Relaxed structures: Li3CuO3

Biaxial strain was applied to Li3CuO3 in the (001) plane. Positive strain is tensile. Indices refer to the conventional cell of the ordered crystal (P42/mnm). The atoms and the rest of the lattice relaxed, so that the only stress is the imposed one.

Li3CuO3 (P42/mnm), relaxed in PBE (VASP):
{"group": "P4_2/mnm", "cell": {"a": 8.771, "c": 3.611}, "sites": [["Cu", "4f", 0.1137, 0.8863, 0.5], ["Li", "4f", 0.1662, 0.1662, 0], ["Li", "8i", 0.1028, 0.3597, 0.5], ["O", "4g", 0.1016, 0.1016, 0.5], ["O", "8i", 0.1128, 0.6762, 0.5]]}

Li3CuO3 (P42/mnm), -3% biaxial strain in the (001) plane, relaxed in PBE (VASP):
{"group": "P4_2/mnm", "cell": {"a": 8.508, "c": 3.716}, "sites": [["Cu", "4f", 0.1163, 0.8837, 0.5], ["Li", "4f", 0.1616, 0.1616, 0], ["Li", "8i", 0.1054, 0.3665, 0.5], ["O", "4g", 0.1041, 0.1041, 0.5], ["O", "8i", 0.1147, 0.6681, 0.5]]}

Li3CuO3 (P42/mnm), -1.5% biaxial strain in the (001) plane, relaxed in PBE (VASP):
{"group": "P4_2/mnm", "cell": {"a": 8.639, "c": 3.662}, "sites": [["Cu", "4f", 0.1149, 0.8851, 0.5], ["Li", "4f", 0.164, 0.164, 0], ["Li", "8i", 0.104, 0.3626, 0.5], ["O", "4g", 0.1029, 0.1029, 0.5], ["O", "8i", 0.1138, 0.6723, 0.5]]}

Li3CuO3 (P42/mnm), +1.5% biaxial strain in the (001) plane, relaxed in PBE (VASP):
{"group": "P4_2/mnm", "cell": {"a": 8.902, "c": 3.565}, "sites": [["Cu", "4f", 0.1126, 0.8874, 0.5], ["Li", "4f", 0.1682, 0.1682, 0], ["Li", "8i", 0.1017, 0.3575, 0.5], ["O", "4g", 0.1003, 0.1003, 0.5], ["O", "8i", 0.112, 0.6796, 0.5]]}

Li3CuO3 (P42/mnm), +3% biaxial strain in the (001) plane, relaxed in PBE (VASP):
{"group": "P4_2/mnm", "cell": {"a": 9.034, "c": 3.521}, "sites": [["Cu", "4f", 0.1117, 0.8883, 0.5], ["Li", "4f", 0.17, 0.17, 0], ["Li", "8i", 0.1007, 0.3558, 0.5], ["O", "4g", 0.099, 0.099, 0.5], ["O", "8i", 0.1113, 0.6828, 0.5]]}

Li3CuO3 (P42/mnm), +3% biaxial strain in the (001) plane, other dimensions held, relaxed in PBE (VASP):
{"group": "P4_2/mnm", "cell": {"a": 9.034, "c": 3.611}, "sites": [["Cu", "4f", 0.1119, 0.8881, 0.5], ["Li", "4f", 0.1693, 0.1693, 0], ["Li", "8i", 0.1019, 0.3562, 0.5], ["O", "4g", 0.0992, 0.0992, 0.5], ["O", "8i", 0.1116, 0.6821, 0.5]]}
